Computed properties of HfSi3C2Ge2 (P3m1)

This crystal was derived from SnSi3C2Ge2 (P3m1; itself made from SiC by substitution) by replacing Sn by Hf.

Method
We optimised the atoms and lattice with plane-wave rVV10 in VASP, keeping the symmetry.

Computing times, on virtual CPUs of a shared Intel Xeon (Granite Rapids) server
Method | k-points | One run
rVV10 (VASP) | 14×14×3 | 5.1 min on 12 CPUs
One run is the wall time to compute the 8-atom cell from scratch, at fixed geometry with those k-points, plus any analysis of its bands, orbitals and charges, which differs between methods.

A machine-learned potential finds that this structure, once disturbed, distorts and gains at least 87 meV per atom. The density of states is a broadened average over interpolated bands, and can be 20% or more from the value at the Fermi level itself. The formation energy's elemental references include diamond-cubic C. The geometry comes from the rVV10 functional, which tends to make lattice constants too large, by up to about 3%.

Structure
The crystal is trigonal (P3m1). Its primitive cell in fractional coordinates:
a, b, c = 3.244, 3.244, 13.677 Å; α, β, γ = 90°, 90°, 120°
C 0.3333 0.6667 0.2687
C 0 0 0.4507
Si 0.6667 0.3333 0.9475
Si 0.3333 0.6667 0.4158
Si 0 0 0.2312
Ge 0.6667 0.3333 0.773
Ge 0 0 0.0503
Hf 0 0 0.6149

Stability
In rVV10 it is unstable against its elements.

Properties
Method | Formation energy (eV/atom) | Volume per atom (Å³) | Density of states at E_F (states/eV per atom)
rVV10 | 0.180 | 15.58 | 0.32

It has no band gap in rVV10, and the states at the Fermi level are mainly Hf d and Ge p. The tight-binding model GFN1-xTB has no result, as it failed a test of convergence.